Crystal record: CdSnBr4 (P4/nmm)

CdSnBr4 was built from PbSnF4 (P4/nmm) by replacing F by Br, then replacing Pb by Cd.

The geometry is from rVV10 (our DFT code, 420 eV cutoff) under symmetry constraints. Single-point runs followed with the hybrid HSE06@PBE (GPAW) and GLLB-SC (GPAW).

Computing times, on virtual CPUs of a shared Intel Xeon (Granite Rapids) server
Method | k-points | One run
rVV10 (our DFT code) | 4×4×2 | not given
GLLB-SC (GPAW) | 4×4×2 | 2.5 min on 2 CPUs
HSE06@PBE (GPAW) | 3×3×1 | 1.7 min on 2 CPUs
One run is the wall time to compute the 12-atom cell from scratch, at fixed geometry with those k-points, plus any analysis of its bands, orbitals and charges, which differs between methods.

An atom moved by 1.2 Å as the cell relaxed, so its bonds may not be those that it was built with. A machine-learned potential finds that this structure, once disturbed, distorts and gains at least 96 meV per atom. The HSE06@PBE k-mesh misses a band edge, which was reached by a step of 0.20 eV along the rVV10 bands. The formation energy's elemental references include the Br2 molecule. The geometry comes from the rVV10 functional, which tends to make lattice constants too large, by up to about 3%.

Band gap (eV): rVV10 gives 0.20, HSE06@PBE gives 0.80, GLLB-SC gives 1.01
Formation energy (eV/atom): rVV10 gives −0.777
Volume per atom (Å³): rVV10 gives 33.35
Highest TO phonon at Γ (cm⁻¹): rVV10 gives 176

At 0 K, rVV10 finds it unstable, with imaginary vibration at the zone centre (down to 54i cm⁻¹).

The crystal is tetragonal (P4/nmm). Its primitive cell in extended XYZ format, in Å:
12
Lattice="5.641 0 0 0 5.641 0 0 0 12.5765" pbc="T T T"
Br 0 2.82 4.027
Br 2.82 0 8.55
Br 2.82 2.82 6.288
Br 0 0 6.288
Br 0 0 1.794
Br 2.82 2.82 1.794
Br 2.82 2.82 10.782
Br 0 0 10.782
Sn 0 2.82 0.771
Sn 2.82 0 11.805
Cd 0 2.82 6.661
Cd 2.82 0 5.916

Cd has 5 Br at 2.63 to 2.84 Å; Sn has 5 Br at 3.00 to 3.26 Å.